Crystal record: CaLa2GeO (P4/mmm)

CaLa2GeO was modelled from CaLa2SnO (P4/mmm) by replacing Sn by Ge.

How was it computed?
We optimised the atoms and lattice with plane-wave r2SCAN in our DFT code, keeping the symmetry. For comparison we relaxed it with PBEsol (our DFT code).

Computing times, on virtual CPUs of a shared AMD EPYC server
Method | k-points | One run
r2SCAN (our DFT code) | 8×8×8 | 47 s on 1 CPU
PBEsol (our DFT code) | 8×8×8 | 31 s on 1 CPU
r2SCAN+rVV10 (our DFT code) | 8×8×8 | 32 s on 1 CPU
HSE06 (our DFT code) | 7×7×7 | 40 s on 4 CPUs
HSEsol+SOC (our DFT code) | 7×7×7 | 1.7 min on 12 CPUs
One run is the wall time to compute the 5-atom cell from scratch, at fixed geometry with those k-points, plus any analysis of its bands, orbitals and charges, which differs between methods.

A machine-learned potential finds that this structure, once disturbed, distorts and gains at least 31 meV per atom. The plasma energy is the unscreened one, from the bands' slopes on the Fermi surface, which was sampled on a fine grid of its own, and not on the k-mesh. It is not the plasmon's energy, which is shifted by transitions between bands. Among metals that have been measured, Drude fits to optical data mostly come within 10% of such values for simple and noble metals. They are up to about 40% lower for transition metals and their compounds, and lower still for strongly correlated ones. The mean over directions is a root mean square. The product ρλ of resistivity and mean free path follows from the Fermi surface alone, which was sampled on a fine grid of its own, and not on the k-mesh. It assumes one mean free path λ for all electrons, and gives neither ρ nor λ by itself. The smaller it is, the less resistivity a thin film's or wire's surfaces add. As a guide to real films it is rough: among metals that have been measured, fits to resistivity against thickness match it for some, and are larger for most, at times tenfold. The mean over directions is a harmonic one.

Where are the atoms?
data_CaLa2GeO
_symmetry_space_group_name_H-M 'P4/mmm'
_symmetry_Int_Tables_number 123
_cell_length_a 5.01
_cell_length_b 5.01
_cell_length_c 4.679
_cell_angle_alpha 90
_cell_angle_beta 90
_cell_angle_gamma 90
loop_
_atom_site_label
_atom_site_fract_x
_atom_site_fract_y
_atom_site_fract_z
O1 0 0 0.5
Ca1 0 0 0
Ge1 0.5 0.5 0
La1 0 0.5 0.5

What does the calculation predict?
Formation energy (eV/atom): r2SCAN gives −1.570, PBEsol gives −1.492
Volume per atom (Å³): r2SCAN gives 23.49, PBEsol gives 22.66
Drude plasma energy (mean over directions), in eV: r2SCAN gives 4.05, PBEsol gives 4.07
Resistivity times mean free path, ρλ (mean over directions), in 10⁻¹⁶ Ω m²: r2SCAN gives 13.2, PBEsol gives 13.1

It has no band gap in r2SCAN, and the states at the Fermi level are mainly La d. It has none in HSE06 or HSEsol+SOC either. PBEsol in the program GPAW has no result, as it didn't converge within the allowed steps.

What is known of its stability?
At 0 K, PBEsol finds no imaginary vibration at the zone centre, though the machine-learned potential SevenNet-l3i5 finds it unstable, with imaginary vibration in a supercell of 40 atoms (down to 64i cm⁻¹).